CaVIn9 (P63/mmc)

The starting structure is that of CaNiAl9 (P63/mmc), with Ni replaced by V, and Al replaced by In.

VASP relaxed the atoms and the lattice in PBE, with PBE PAW potentials (Ca_pv, V_pv, In_d), a 520 eV cutoff, Gaussian smearing of 0.1 eV and 4×4×3 k-points along the computed cell's own vectors. The spins are collinear and spin–orbit coupling is left out, so no moment has an orbital part. An atom's moment is the part within a sphere round it, so the atoms' moments needn't add up to the cell's. In a test, such moments on V to Ni lay typically 0.2 to 0.4 μB from measured ordered moments. In a test, a search of spin orders like the one below ended with antiparallel spins for three in four known antiferromagnets, and with parallel ones for seven in eight ferromagnets.

Computing times, on virtual CPUs of a shared Intel Xeon server
Method | k-points | Work | Runs | Total CPU time
PBE (VASP) | 4×4×3 | 1 cell of 22 atoms, relaxed | 4 | 4.6 h
A total includes any relaxation, mostly from another method's geometry, and further runs for band edges, spin states, other properties or references, whose cells and meshes can differ.

A machine-learned potential finds that the relaxed structure, once disturbed, distorts and gains about 9 meV per atom or more. The PBE formation energy is against the pure elements, each relaxed by the same method, and has no fitted corrections. In a test on known compounds, such values lay typically 0.05 eV per atom from measured enthalpies, and over 0.18 in one case of ten. It doesn't show whether the crystal is stable against other compounds.

Net spin moment of the 22-atom cell: PBE gives 5.41 μB
Formation energy: PBE gives 0.007 eV/atom
Volume: PBE gives 26.63 Å³ per atom

In PBE the state given has parallel spins, and no gap or one of under 0.1 eV. Its spins started with sizes of 2.5 μB on V. The crystal was first relaxed from a start with parallel spins, and one other pattern of signs was then tried at that geometry. The first state is the one given. The other had antiparallel spins that cancel, and lay 116 meV per atom of V above it. An order that wasn't tried may lie lower. The relaxation kept the symmetry of the atoms and their starting spins. Any distortions of under 0.02 Å were then averaged out.

The crystal is hexagonal, P63/mmc (No. 194), with a = 8.444 Å, c = 9.488 Å. These and the sites are of the conventional cell, and the computed one has 22 atoms.

Element | Site | Position | Spin moment in PBE (μB)
Ca | 2b | 0, 0, 1/4 | −0.04
V | 2d | 2/3, 1/3, 1/4 | 2.13
In | 6h | 0.0725, 0.5362, 1/4 | 0.01
In | 12k | 0.4008, 0.2004, 0.0317 | 0.02